Relaxed structures: CoV2O4

One point defect at a time was put into CoV2O4: O vacancy; Co-on-V antisite; Li interstitial. The perfect cell has 28 atoms. Its lattice was held, and the atoms relaxed.

CoV2O4 (Fd-3m), spin-polarized, relaxed in PBEsol (doubtful):
{"group": "Fd-3m", "origin": 2, "cell": {"a": 8.238}, "sites": [["Co", "8a", 0.125, 0.125, 0.125], ["O", "32e", 0.0087, 0.0087, 0.7413], ["V", "16d", 0, 0, 0.5]]}

A neutral O vacancy in CoV2O4 (Fd-3m), 28-atom cell, spin-polarized, relaxed in PBEsol (doubtful):
27
Lattice="0 4.1189 -4.1189 0 4.1189 4.1189 8.2378 0 0" pbc="T T T"
V 7.275 3.276 -3.276
O 1.01 3.122 -3.122
V 0.875 5.079 -3.087
O 5.263 3.003 -3.003
O 2.938 5.17 -3.004
Co 2.183 2.035 -2.035
O 7.177 3.002 -1.192
O 5.288 1.121 -1.121
O 1.056 5.208 -1.089
O 2.938 7.123 -1.051
O 0.983 0.962 -0.962
V 3.113 5.133 -1.014
V 0.875 7.206 -0.96
V 7.277 0.928 -0.928
V 5.275 3.096 -0.941
O 5.111 5.035 -0.916
O 3.271 3.099 -0.839
Co 4.158 0.005 -0.005
Co 8.151 4.045 0.074
O 7.14 1.132 0.985
O 3.271 4.958 1.02
V 5.275 5.06 1.023
V 3.297 2.982 1.137
O 7.177 5.311 1.117
O 1.097 2.957 1.162
Co 5.756 2.512 1.607
O 7.14 3.134 2.987

A neutral Li interstitial in CoV2O4 (Fd-3m), 28-atom cell, spin-polarized, relaxed in PBEsol (doubtful):
29
Lattice="0 4.1189 -4.1189 0 4.1189 4.1189 8.2378 0 0" pbc="T T T"
O 0.958 3.184 -3.145
O 5.207 3.095 -3.029
V 7.215 3.128 -2.977
Co 6.321 6.403 -1.816
O 3.177 3.082 -1.055
V 3.082 5.036 -1.068
O 1.101 5.204 -1.125
O 0.953 0.998 -0.954
O 5.196 1.089 -1.03
V 7.204 1.164 -1.01
V 5.149 3.09 -1.031
O 7.12 3.115 -1.023
O 5.091 5.088 -1.035
Co 3.976 7.995 -0.224
Co 0.012 4.192 0.053
V 3.093 3.07 0.895
O 3.133 5.036 0.901
V 1.03 1.039 1.02
O 3.055 1.033 1.017
Li 5.149 1.047 1.012
O 7.242 1.042 1.026
O 5.101 3.09 0.97
V 5.149 5.148 1.03
O 1.107 3.013 1.062
O 7.164 5.277 1.142
Co 2.047 6.125 1.986
O 2.955 2.852 2.826
V 1.03 3.102 3.076
O 7.342 3.352 3.326
